Relaxed structures: MnVAsP

Hydrostatic pressure was applied to MnVAsP. The atoms and the lattice relaxed at each pressure.

MnVAsP (P3m1), spin-polarized, unstable to distortion according to a learned potential, relaxed in PBEsol (GPAW):
{"group": "P3m1", "cell": {"a": 3.202, "c": 6.094}, "sites": [["As", "1c", "2/3", "1/3", 0.7594], ["Mn", "1a", 0, 0, 0.0151], ["P", "1b", "1/3", "2/3", 0.2385], ["V", "1a", 0, 0, 0.4871]]}

MnVAsP (P3m1), at 1.5 GPa, spin-polarized, relaxed in PBEsol (GPAW):
{"group": "P3m1", "cell": {"a": 3.182, "c": 6.103}, "sites": [["As", "1c", "2/3", "1/3", 0.7593], ["Mn", "1a", 0, 0, 0.0153], ["P", "1b", "1/3", "2/3", 0.2384], ["V", "1a", 0, 0, 0.487]]}

MnVAsP (P3m1), at 3 GPa, spin-polarized, relaxed in PBEsol (GPAW):
{"group": "P3m1", "cell": {"a": 3.165, "c": 6.108}, "sites": [["As", "1c", "2/3", "1/3", 0.7593], ["Mn", "1a", 0, 0, 0.0154], ["P", "1b", "1/3", "2/3", 0.2383], ["V", "1a", 0, 0, 0.4869]]}

MnVAsP (P3m1), at 4.5 GPa, spin-polarized, relaxed in PBEsol (GPAW):
{"group": "P3m1", "cell": {"a": 3.149, "c": 6.109}, "sites": [["As", "1c", "2/3", "1/3", 0.7593], ["Mn", "1a", 0, 0, 0.0155], ["P", "1b", "1/3", "2/3", 0.2383], ["V", "1a", 0, 0, 0.4868]]}

MnVAsP (P3m1), at 6 GPa, spin-polarized, relaxed in PBEsol (GPAW):
{"group": "P3m1", "cell": {"a": 3.135, "c": 6.108}, "sites": [["As", "1c", "2/3", "1/3", 0.7594], ["Mn", "1a", 0, 0, 0.0155], ["P", "1b", "1/3", "2/3", 0.2383], ["V", "1a", 0, 0, 0.4868]]}
